Ba3Zr2Te7 (I4/mmm)

The starting structure is that of Ba3Zr2S7 (I4/mmm), with S replaced by Te.

The DFT code relaxed the cell in PBEsol, with the DFT code's soft PAW datasets, plane waves to 420 eV, Gaussian smearing of 0.1 eV. A copy was also relaxed with the machine-learned potential PET-MAD-S 1.6 and r2SCAN+D3(BJ)-ATM.

Computing times, on virtual CPUs of a shared Intel Xeon (Granite Rapids) server
Method | k-points | One run
PBEsol | 5×5×5 | 31 s on 1 CPU
r2SCAN+D3(BJ)-ATM | 5×5×5 | 1.8 min on 1 CPU
PET-MAD-S 1.6 | n/a | under 1 s on 1 CPU
One run is the wall time to compute the 12-atom cell from scratch, at fixed geometry with those k-points, plus any analysis of its bands, orbitals and charges, which differs between methods.

A machine-learned potential finds that this structure, once disturbed, distorts and gains at least 47 meV per atom. The density of states is a broadened average over interpolated bands, and can be 20% or more from the value at the Fermi level itself. A review of the runs doubts the density of states, as the average over energy may be centred away from the program's own Fermi level.

The crystal is tetragonal, I4/mmm (No. 139), with a = 5.552 Å, c = 28.031 Å. Its sites are Zr 4e (0, 0, 0.3950); Te 8g (0, 1/2, 0.0947), 2b (0, 0, 1/2), 4e (0, 0, 0.2958); Ba 4e (0, 0, 0.1751), 2a (0, 0, 0).

Formation energy (eV/atom): PBEsol gives −1.223, PET-MAD-S 1.6 gives −1.496, r2SCAN+D3(BJ)-ATM gives −1.472
Volume per atom (Å³): PBEsol gives 36.00, PET-MAD-S 1.6 gives 37.74, r2SCAN+D3(BJ)-ATM gives 37.26
Density of states within 0.4 eV of E_F (states/eV per atom): PBEsol gives 0.21, r2SCAN+D3(BJ)-ATM gives 0.14

It has no band gap in PBEsol, and the states at the Fermi level are mainly Te p.

At 0 K, PET-MAD-S 1.6 finds it unstable, with imaginary vibration at the zone centre (down to 38i cm⁻¹).